Relaxed structures: MgZnSe2

Films of MgZnSe2 with (110) faces were cut to different thicknesses. Each has the bulk's composition, and bare surfaces. The in-plane lattice was held at the bulk's, and all atoms relaxed.

The (110) surface of MgZnSe2 (I-42d), 4.1 Å film, relaxed in HSE06 (VASP):
8
Lattice="7.1154 -0.0125 0 -2.3201 6.7266 0 0 0 15.1951" pbc="T T F"
Se 1.091 4.387 6.329
Se 5.675 0.923 6.477
Mg -0.883 3.235 7.335
Zn 1.348 6.568 7.273
Mg 2.675 3.229 7.86
Zn -2.21 6.575 7.922
Se 2.118 0.929 8.719
Se 4.649 4.381 8.866

The (110) surface of MgZnSe2 (I-42d), 4.1 Å film, relaxed in PBEsol (GPAW):
8
Lattice="7.0632 -0.0005 0 -2.2918 6.681 0 0 0 15.1951" pbc="T T F"
Se 1.108 4.38 6.296
Se 5.582 0.937 6.493
Zn 1.309 6.519 7.294
Mg -0.794 3.195 7.417
Mg 2.737 3.195 7.778
Zn -2.223 6.52 7.901
Se 2.05 0.938 8.702
Se 4.639 4.38 8.899

The (110) surface of MgZnSe2 (I-42d), 4.1 Å film, relaxed in r2SCAN (VASP):
8
Lattice="7.0939 -0.0134 0 -2.314 6.7059 0 0 0 15.1951" pbc="T T F"
Se 1.083 4.381 6.324
Se 5.657 0.913 6.486
Mg -0.876 3.224 7.349
Zn 1.344 6.546 7.274
Mg 2.671 3.218 7.846
Zn -2.203 6.552 7.921
Se 2.11 0.92 8.71
Se 4.63 4.375 8.871

The (110) surface of MgZnSe2 (I-42d), 6.2 Å film, relaxed in HSE06 (VASP):
12
Lattice="7.1154 -0.0125 0 -2.3201 6.7266 0 0 0 17.2485" pbc="T T F"
Se 1.214 4.248 6.395
Se 5.881 0.781 6.483
Mg -1.027 3.263 6.906
Zn 1.424 6.547 6.966
Se 2.213 0.886 8.539
Zn 6.929 0.121 8.624
Mg 2.247 3.465 8.624
Se 4.675 4.333 8.71
Zn -0.936 3.243 10.282
Mg 1.376 6.627 10.342
Se 5.965 0.898 10.766
Se 1.171 4.188 10.853

The (110) surface of MgZnSe2 (I-42d), 6.2 Å film, relaxed in PBEsol (GPAW):
12
Lattice="7.0632 -0.0005 0 -2.2918 6.681 0 0 0 17.2485" pbc="T T F"
Se 1.219 4.219 6.375
Se 5.835 0.751 6.488
Mg -1.019 3.228 6.94
Zn 1.423 6.487 6.998
Se 2.172 0.882 8.507
Zn 6.859 0.145 8.624
Mg 2.221 3.458 8.624
Se 4.642 4.34 8.742
Zn -0.903 3.23 10.25
Mg 1.388 6.598 10.308
Se 5.954 0.917 10.76
Se 1.176 4.158 10.873

The (110) surface of MgZnSe2 (I-42d), 6.2 Å film, relaxed in r2SCAN (VASP):
12
Lattice="7.0939 -0.0134 0 -2.314 6.7059 0 0 0 17.2485" pbc="T T F"
Se 1.206 4.234 6.394
Se 5.86 0.767 6.49
Mg -1.035 3.253 6.911
Zn 1.425 6.513 6.983
Se 2.201 0.88 8.526
Zn 6.904 0.122 8.624
Mg 2.238 3.455 8.624
Se 4.661 4.325 8.723
Zn -0.918 3.231 10.265
Mg 1.367 6.616 10.337
Se 5.955 0.901 10.759
Se 1.167 4.178 10.854

The (110) surface of MgZnSe2 (I-42d), 8.2 Å film, relaxed in HSE06 (VASP):
16
Lattice="7.1154 -0.0125 0 -2.3201 6.7266 0 0 0 19.3018" pbc="T T F"
Se 5.882 0.784 6.431
Se 1.22 4.265 6.359
Mg -0.957 3.225 7.02
Zn 1.465 6.532 7.066
Zn 7.007 0.067 8.467
Mg 2.312 3.434 8.493
Se 2.261 0.858 8.625
Se 4.709 4.321 8.754
Se 5.869 0.958 10.548
Se 1.101 4.221 10.677
Mg 3.472 0.071 10.809
Zn 5.847 3.43 10.835
Zn 2.625 3.168 12.236
Mg -2.117 6.588 12.282
Se 2.38 0.902 12.942
Se 4.722 4.147 12.871

The (110) surface of MgZnSe2 (I-42d), 8.2 Å film, relaxed in PBEsol (GPAW):
16
Lattice="7.0632 -0.0005 0 -2.2918 6.681 0 0 0 19.3018" pbc="T T F"
Se 1.23 4.244 6.349
Se 5.837 0.764 6.431
Mg -0.935 3.191 7.069
Zn 1.471 6.477 7.1
Zn 6.946 0.093 8.464
Mg 2.3 3.429 8.501
Se 2.231 0.851 8.615
Se 4.684 4.334 8.794
Se 5.83 0.993 10.508
Se 1.085 4.191 10.687
Mg 3.446 0.088 10.801
Zn 5.8 3.433 10.837
Zn 2.617 3.137 12.202
Mg -2.081 6.531 12.233
Se 4.691 4.104 12.871
Se 2.376 0.903 12.953

The (110) surface of MgZnSe2 (I-42d), 8.2 Å film, relaxed in r2SCAN (VASP):
16
Lattice="7.0939 -0.0134 0 -2.314 6.7059 0 0 0 19.3018" pbc="T T F"
Se 5.863 0.77 6.444
Se 1.218 4.253 6.36
Mg -0.96 3.216 7.017
Zn 1.463 6.501 7.079
Zn 6.984 0.076 8.481
Mg 2.305 3.426 8.498
Se 2.253 0.852 8.619
Se 4.697 4.318 8.756
Se 5.854 0.965 10.546
Se 1.096 4.205 10.683
Mg 3.462 0.073 10.804
Zn 5.827 3.429 10.821
Zn 2.62 3.148 12.223
Mg -2.116 6.569 12.285
Se 2.375 0.9 12.942
Se 4.706 4.122 12.857
